Crystal record: Ag2HgSiO4 (I-42m)

This crystal was modelled from Cu2ZnSiS4 (I-42m) by replacing Cu by Ag, then replacing S by O, then replacing Zn by Hg.

We optimised the atoms and lattice with plane-wave r2SCAN in our DFT code, keeping the symmetry. For comparison we relaxed it with PBEsol (our DFT code), the machine-learned potential SevenNet-0 and N12 (VASP).

Computing times, on virtual CPUs of a shared AMD EPYC server
Method | k-points | One run
r2SCAN (our DFT code) | 12×12×12 | 2.6 min on 1 CPU
PBEsol (our DFT code) | 12×12×12 | 1.9 min on 1 CPU
N12 (VASP) | 12×12×12 | not given
r2SCAN+rVV10 (our DFT code) | 12×12×12 | 84 s on 1 CPU
HSE06 (our DFT code) | 11×11×11 | 72 s on 16 CPUs
SevenNet-0 | n/a | under 1 s on 1 CPU
One run is the wall time to compute the 8-atom cell from scratch, at fixed geometry with those k-points, plus any analysis of its bands, orbitals and charges, which differs between methods.

A machine-learned potential finds that this structure, once disturbed, distorts and gains at least 8 meV per atom. N12 is a nonseparable gradient functional of the Minnesota family, fitted to molecules and solids. The density of states is a broadened average over interpolated bands, and can be 20% or more from the value at the Fermi level itself.

Property | Method and value
Formation energy (eV/atom) | r2SCAN gives −1.218, PBEsol gives −1.081, N12 gives −1.095
Volume per atom (Å³) | r2SCAN gives 14.49, PBEsol gives 14.27, SevenNet-0 gives 15.11, N12 gives 14.38
Density of states at E_F (states/eV per atom) | r2SCAN gives 0.19, PBEsol gives 0.32, N12 gives 0.23
Highest phonon at Γ (cm⁻¹) | r2SCAN gives 868, PBEsol gives 840, SevenNet-0 gives 789

It has no band gap in r2SCAN, and the states at the Fermi level are mainly O p and Ag d.

At 0 K, r2SCAN finds it unstable, with imaginary vibration at the zone centre (down to 31i cm⁻¹).

The crystal is tetragonal (I-42m). Its primitive cell in POSCAR format:
Ag2HgSiO4
1.0
-2.3601 2.3601 5.2014
2.3601 -2.3601 5.2014
2.3601 2.3601 -5.2014
Si O Ag Hg
1 4 2 1
Direct
0.5 0.5 0
0.2091 0.6028 0
0.3972 0.3972 0.6063
0.6028 0.2091 0
0.7909 0.7909 0.3937
0.25 0.75 0.5
0.75 0.25 0.5
0 0 0